Computed properties of Sn2Pb3Ge5 (C2)

Sn2Pb3Ge5 was derived from Sn2Si3Ge5 (C2; itself made from SiGe by substitution) by replacing Si by Pb.

The geometry is from PBEsol (420 eV cutoff) under symmetry constraints. Single-point runs followed with r2SCAN. Values from the machine-learned potential MACE-MPA-0 follow a separate relaxation.

Computing times, on virtual CPUs of a shared Intel Xeon (Granite Rapids) server
Method | k-points | One run
PBEsol | 7×7×5 | 5.7 min on 2 CPUs
r2SCAN | 7×7×5 | 4 min on 2 CPUs
MACE-MPA-0 | n/a | under 1 s on 1 CPU
One run is the wall time to compute the 10-atom cell from scratch, at fixed geometry with those k-points, plus any analysis of its bands, orbitals and charges, which differs between methods.

The density of states is a broadened average over interpolated bands, and can be 20% or more from the value at the Fermi level itself.

Method | Formation energy (eV/atom) | Volume per atom (Å³) | Bulk modulus (GPa) | Density of states within 0.4 eV of E_F (states/eV per atom)
PBEsol | 0.185 | 30.38 | n/a | 0.14
MACE-MPA-0 | 0.162 | 30.72 | 35 | n/a
r2SCAN | n/a | n/a | n/a | 0.10

It has no band gap in PBEsol, and the states at the Fermi level are mainly Ge p and Pb p.

At 0 K, MACE-MPA-0 finds no imaginary vibration in a supercell of 40 atoms. In PBEsol it is unstable against its elements.

The crystal is monoclinic, C2 (No. 5), with a = 13.930 Å, b = 6.245 Å, c = 9.861 Å, β = 134.9°. Its sites are Pb 2a (0, 0.000, 0), 4c (0.3018, 0.500, 0.203); Ge 4c (0.0963, 0.257, 0.894), 4c (0.2986, 0.250, 0.693), 2b (0, 0.737, 1/2); Sn 4c (0.1018, 0.499, 0.402).